Relaxed structures: Nb2CN

In Nb2CN, one Nb atom in 16 (site 5 of 8) was replaced by Ta or W. All runs used one cell of 32 atoms, in which the atoms and the lattice relaxed.

Nb2CN (Pm), relaxed in r2SCAN:
{"group": "Pm", "cell": {"a": 6.295, "b": 3.15, "c": 8.925, "beta": 90.16}, "sites": [["C", "1a", 0.2515, 0, 0.2509], ["C", "1b", 0.0017, 0.5, 0.4984], ["C", "1b", 0.4986, 0.5, 0.0019], ["C", "1b", 0.9983, 0.5, 0.9989], ["N", "1a", 0.2535, 0, 0.7478], ["N", "1a", 0.7463, 0, 0.7476], ["N", "1a", 0.7472, 0, 0.2527], ["N", "1b", 0.5026, 0.5, 0.502], ["Nb", "1a", 0.2352, 0, 0.4967], ["Nb", "1a", 0.2503, 0, 0.003], ["Nb", "1a", 0.7477, 0, 0.9972], ["Nb", "1a", 0.7683, 0, 0.502], ["Nb", "1b", 0.0122, 0.5, 0.2538], ["Nb", "1b", 0.4887, 0.5, 0.2382], ["Nb", "1b", 0.5061, 0.5, 0.7647], ["Nb", "1b", 0.9919, 0.5, 0.7443]]}

Nb2CN (Pm), relaxed in PBEsol:
{"group": "Pm", "cell": {"a": 6.251, "b": 3.125, "c": 8.849, "beta": 90.08}, "sites": [["C", "1a", 0.0011, 0, 0.4988], ["C", "1a", 0.4991, 0, 0.0011], ["C", "1a", 0.9989, 0, 0.9994], ["C", "1b", 0.2503, 0.5, 0.2498], ["N", "1a", 0.5017, 0, 0.5007], ["N", "1b", 0.2513, 0.5, 0.7486], ["N", "1b", 0.7482, 0.5, 0.252], ["N", "1b", 0.7492, 0.5, 0.7499], ["Nb", "1a", 0.0095, 0, 0.2522], ["Nb", "1a", 0.4903, 0, 0.2421], ["Nb", "1a", 0.5032, 0, 0.7593], ["Nb", "1a", 0.9961, 0, 0.7466], ["Nb", "1b", 0.2392, 0.5, 0.496], ["Nb", "1b", 0.2505, 0.5, 0.0027], ["Nb", "1b", 0.7484, 0.5, 0.997], ["Nb", "1b", 0.763, 0.5, 0.5035]]}

Ta substituting for Nb (site 5 of 8) in Nb2CN (Pm), 1 in 16, relaxed in r2SCAN (doubtful: the cells may differ in a second way, such as a distortion that only some of them made, so their differences needn't come from the stated change):
32
Lattice="-0.0005 -6.2884 -0.0003 6.3136 0.0005 0.0114 0.0164 3.1445 8.9013" pbc="T T T"
C 3.15 -6.277 0.01
Nb 4.73 -4.716 0.038
C 3.15 -3.156 0.01
Nb 4.73 -1.572 0.021
Nb 3.238 -3.129 2.143
Nb 3.238 -0.015 2.143
N 1.595 -4.716 2.209
C 4.731 -4.716 2.225
Nb 6.238 -3.14 2.25
C 4.738 -1.572 2.236
N 1.598 -1.572 2.252
Nb 6.238 -0.004 2.251
Nb 4.818 -4.715 4.401
C 6.314 -3.142 4.435
Nb 4.83 -1.572 4.433
C 6.314 -0.001 4.436
N 3.146 -3.15 4.459
N 3.147 0.006 4.459
Nb 1.476 1.572 4.479
Nb 1.498 -1.572 4.558
Nb 0.038 -3.031 6.621
Nb 0.037 -0.113 6.621
N 1.471 1.571 6.649
N 1.728 -1.571 6.715
N 4.655 -1.572 6.665
N 4.836 1.573 6.651
Nb 3.155 -3.281 6.765
Nb 3.159 0.137 6.766
Nb 1.607 1.572 8.832
C 0.038 -3.129 8.888
Ta 1.594 -1.572 8.852
C 0.038 -0.015 8.887

Ta substituting for Nb (site 5 of 8) in Nb2CN (Pm), 1 in 16, relaxed in PBEsol (doubtful: the cells may differ in a second way, such as a distortion that only some of them made, so their differences needn't come from the stated change):
32
Lattice="0.0012 -6.2482 0.0001 6.2618 -0.0012 0.0041 0.0053 3.124 8.8309" pbc="T T T"
Nb 4.69 -4.687 0.021
Nb 4.694 -1.563 0.012
Nb 3.202 -3.121 2.148
Nb 3.201 -0.005 2.148
N 1.578 -4.687 2.194
C 4.698 -4.687 2.203
Nb 6.199 -3.126 2.22
N 1.579 -1.563 2.227
C 4.701 -1.563 2.203
Nb 6.198 -0.001 2.22
Nb 4.762 -4.687 4.381
N 3.125 -3.121 4.408
C 6.263 -3.127 4.401
Nb 4.768 -1.563 4.384
N 3.125 -0.005 4.407
C 6.262 0.001 4.401
Nb 1.496 -1.562 4.488
Nb 1.496 1.562 4.454
Nb 0.017 -3.036 6.586
N 1.675 -1.565 6.647
N 4.612 -1.561 6.604
Nb 0.022 -0.089 6.586
N 1.458 1.564 6.619
N 4.783 1.558 6.609
Nb 3.121 -3.237 6.672
Nb 3.116 0.111 6.671
C 0.022 -3.112 8.822
C 3.132 -3.12 8.83
Ta 1.576 -1.563 8.792
C 0.021 -0.013 8.822
C 3.131 -0.006 8.83
Nb 1.579 1.561 8.781

W substituting for Nb (site 5 of 8) in Nb2CN (Pm), 1 in 16, relaxed in r2SCAN (doubtful: the cells may differ in a second way, such as a distortion that only some of them made, so their differences needn't come from the stated change):
32
Lattice="0 -6.2693 0 6.3105 0 0.0216 0.0306 3.1347 8.8983" pbc="T T T"
C 0.047 -6.246 0.001
Nb 4.751 -4.702 0.045
C 0.047 -3.158 0.001
C 3.162 -3.143 0.04
C 3.162 0.009 0.04
Nb 4.739 -1.567 0.057
N 1.608 -4.702 2.221
C 4.741 -4.702 2.248
Nb 3.238 -3.133 2.172
C 4.733 -1.567 2.228
Nb 3.238 -0.002 2.172
Nb 6.239 -3.125 2.264
N 1.598 -1.567 2.262
Nb 6.239 -0.01 2.264
Nb 4.83 -4.702 4.439
Nb 4.821 -1.567 4.395
N 3.147 -3.129 4.475
C 6.32 -3.139 4.465
Nb 1.48 -1.567 4.504
N 3.147 -0.006 4.475
C 6.32 0.004 4.465
Nb 1.513 1.567 4.555
Nb 6.331 -3.277 6.67
N 1.441 -1.567 6.657
N 4.83 -1.567 6.673
Nb 6.331 0.142 6.67
N 1.737 1.567 6.682
N 4.631 1.567 6.687
Nb 3.148 -2.984 6.781
Nb 3.148 -0.151 6.781
W 1.687 -1.567 8.741
Nb 1.612 1.567 8.836

W substituting for Nb (site 5 of 8) in Nb2CN (Pm), 1 in 16, relaxed in PBEsol (doubtful: the cells may differ in a second way, such as a distortion that only some of them made, so their differences needn't come from the stated change):
32
Lattice="0 -6.233 0 6.2553 0 0.0106 0.0151 3.1165 8.8253" pbc="T T T"
C 0.039 -6.214 0.003
C 3.13 -6.22 0.02
Nb 4.709 -4.675 0.027
C 0.039 -3.136 0.003
C 3.13 -3.13 0.02
Nb 4.697 -1.558 0.03
N 1.582 -4.675 2.188
C 4.698 -4.675 2.215
Nb 3.196 -3.111 2.158
Nb 6.196 -3.106 2.235
N 1.578 -1.558 2.235
C 4.693 -1.558 2.207
Nb 3.196 -0.005 2.158
Nb 6.196 -0.011 2.235
Nb 4.765 -4.675 4.398
N 3.122 -3.12 4.421
C 6.26 -3.117 4.418
Nb 4.757 -1.558 4.383
N 3.122 0.004 4.421
C 6.26 0.001 4.418
Nb 1.494 -1.558 4.468
Nb 1.505 1.558 4.485
Nb 6.264 -3.23 6.607
N 1.43 -1.558 6.631
N 4.786 -1.558 6.62
Nb 6.264 0.113 6.607
N 1.686 1.558 6.624
N 4.583 1.558 6.618
Nb 3.111 -2.99 6.693
Nb 3.111 -0.126 6.693
W 1.624 -1.558 8.721
Nb 1.585 1.558 8.787
